Monoclinic Pt5PdTe9S3 from first principles

Pt5PdTe9S3 was derived from Pt5PdSe12 (C2/m) by replacing Se by S, then replacing 75% of the S by Te in an ordered pattern.

We optimised the atoms and lattice with plane-wave r2SCAN+D3(BJ) in VASP, keeping the symmetry. We then ran BEEF-vdW (VASP) on the result. For comparison we relaxed it with rev-vdW-DF2 (VASP).

Computing times, on virtual CPUs of a shared Intel Xeon server
Method | k-points | One run
r2SCAN+D3(BJ) (VASP) | 6×6×3 | 2.5 min on 16 CPUs
rev-vdW-DF2 (VASP) | 6×6×3 | 3.4 min on 12 CPUs
BEEF-vdW (VASP) | 6×6×3 | 6.1 min on 4 CPUs
HSE06+D3(BJ) (VASP) | 4×4×2 | 69 min on 16 CPUs
One run is the wall time to compute the 18-atom cell from scratch, at fixed geometry with those k-points, plus any analysis of its bands, orbitals and charges, which differs between methods.

The formation energy's elemental references include the S8 molecule. BEEF-vdW is a GGA with nonlocal correlation for dispersion forces, fitted with surface chemistry in mind. The density of states is a broadened average over interpolated bands, and can be 20% or more from the value at the Fermi level itself.

Formation energy (eV/atom): r2SCAN+D3(BJ) gives −0.383, rev-vdW-DF2 gives −0.332
Volume per atom (Å³): r2SCAN+D3(BJ) gives 24.25, rev-vdW-DF2 gives 24.28
Density of states within 0.4 eV of E_F (states/eV per atom): r2SCAN+D3(BJ) gives 0.29, rev-vdW-DF2 gives 0.36, BEEF-vdW gives 0.34

It has no band gap in r2SCAN+D3(BJ), and the states at the Fermi level are mainly Te p and Pt d.

Its r2SCAN+D3(BJ) energy of mixing from Pt5PdS12 and Pt5PdTe12 in the C2/m structure is +41 meV/atom.

data_Pt5PdTe9S3
_symmetry_space_group_name_H-M 'Cm'
_symmetry_Int_Tables_number 8
_cell_length_a 6.713
_cell_length_b 11.641
_cell_length_c 11.381
_cell_angle_alpha 90
_cell_angle_beta 101.03
_cell_angle_gamma 90
loop_
_atom_site_label
_atom_site_fract_x
_atom_site_fract_y
_atom_site_fract_z
Te1 0.8852 0 0.6182
Te2 0.1274 0 0.3686
Te3 0.7142 0 0.127
S1 0.2998 0 0.8967
Te4 0.3693 0.1621 0.6189
S2 0.1324 0.3337 0.3889
Te5 0.2883 0.3327 0.8707
Te6 0.2008 0.1733 0.1279
Pd1 0.0089 0 0.9994
Pt1 0.5101 0 0.4937
Pt2 0.491 0.1606 0.9992
Pt3 0.4953 0.3285 0.4926